Relaxed structures: ScTaC2

A uniaxial stress strained ScTaC2 along [100]. Positive strain is tensile. Indices refer to the conventional cell of the ordered crystal (Pmmn). On the cubic axes of the simpler crystal in which Sc and Ta aren't told apart, [100] is of the type <110>. The atoms and the rest of the lattice relaxed, so that the only stress is the imposed one.

ScTaC2 (Pmmn), -1% uniaxial strain along [100], relaxed in r2SCAN (VASP):
{"group": "Pmmn", "origin": 2, "cell": {"a": 3.171, "b": 4.534, "c": 6.492}, "sites": [["C", "2a", 0.25, 0.25, 0.3825], ["C", "2a", 0.25, 0.25, 0.8564], ["Sc", "2b", 0.25, 0.75, 0.876], ["Ta", "2b", 0.25, 0.75, 0.3727]]}

ScTaC2 (Pmmn), -1% uniaxial strain along [100], relaxed in PBEsol (VASP):
{"group": "Pmmn", "origin": 2, "cell": {"a": 3.148, "b": 4.498, "c": 6.435}, "sites": [["C", "2a", 0.25, 0.25, 0.3813], ["C", "2a", 0.25, 0.25, 0.8587], ["Sc", "2b", 0.25, 0.75, 0.8761], ["Ta", "2b", 0.25, 0.75, 0.3735]]}

ScTaC2 (Pmmn), -2% uniaxial strain along [100], relaxed in r2SCAN (VASP):
{"group": "Pmmn", "origin": 2, "cell": {"a": 3.139, "b": 4.541, "c": 6.509}, "sites": [["C", "2a", 0.25, 0.25, 0.3826], ["C", "2a", 0.25, 0.25, 0.8571], ["Sc", "2b", 0.25, 0.75, 0.8762], ["Ta", "2b", 0.25, 0.75, 0.3729]]}

ScTaC2 (Pmmn), -2% uniaxial strain along [100], relaxed in PBEsol (VASP):
{"group": "Pmmn", "origin": 2, "cell": {"a": 3.116, "b": 4.503, "c": 6.456}, "sites": [["C", "2a", 0.25, 0.25, 0.3814], ["C", "2a", 0.25, 0.25, 0.8593], ["Sc", "2b", 0.25, 0.75, 0.8763], ["Ta", "2b", 0.25, 0.75, 0.3736]]}

ScTaC2 (Pmmn), -3% uniaxial strain along [100], relaxed in r2SCAN (VASP):
{"group": "Pmmn", "origin": 2, "cell": {"a": 3.107, "b": 4.547, "c": 6.527}, "sites": [["C", "2a", 0.25, 0.25, 0.3828], ["C", "2a", 0.25, 0.25, 0.8577], ["Sc", "2b", 0.25, 0.75, 0.8764], ["Ta", "2b", 0.25, 0.75, 0.3731]]}

ScTaC2 (Pmmn), -3% uniaxial strain along [100], relaxed in PBEsol (VASP):
{"group": "Pmmn", "origin": 2, "cell": {"a": 3.084, "b": 4.509, "c": 6.478}, "sites": [["C", "2a", 0.25, 0.25, 0.3815], ["C", "2a", 0.25, 0.25, 0.8599], ["Sc", "2b", 0.25, 0.75, 0.8764], ["Ta", "2b", 0.25, 0.75, 0.3737]]}

ScTaC2 (Pmmn), -3% uniaxial strain along [100], other dimensions held, relaxed in r2SCAN (VASP):
{"group": "Pmmn", "origin": 2, "cell": {"a": 3.107, "b": 4.527, "c": 6.477}, "sites": [["C", "2a", 0.25, 0.25, 0.3822], ["C", "2a", 0.25, 0.25, 0.8582], ["Sc", "2b", 0.25, 0.75, 0.8765], ["Ta", "2b", 0.25, 0.75, 0.373]]}

ScTaC2 (Pmmn), -3% uniaxial strain along [100], other dimensions held, relaxed in PBEsol (VASP):
{"group": "Pmmn", "origin": 2, "cell": {"a": 3.084, "b": 4.491, "c": 6.417}, "sites": [["C", "2a", 0.25, 0.25, 0.3808], ["C", "2a", 0.25, 0.25, 0.8605], ["Sc", "2b", 0.25, 0.75, 0.8765], ["Ta", "2b", 0.25, 0.75, 0.3736]]}
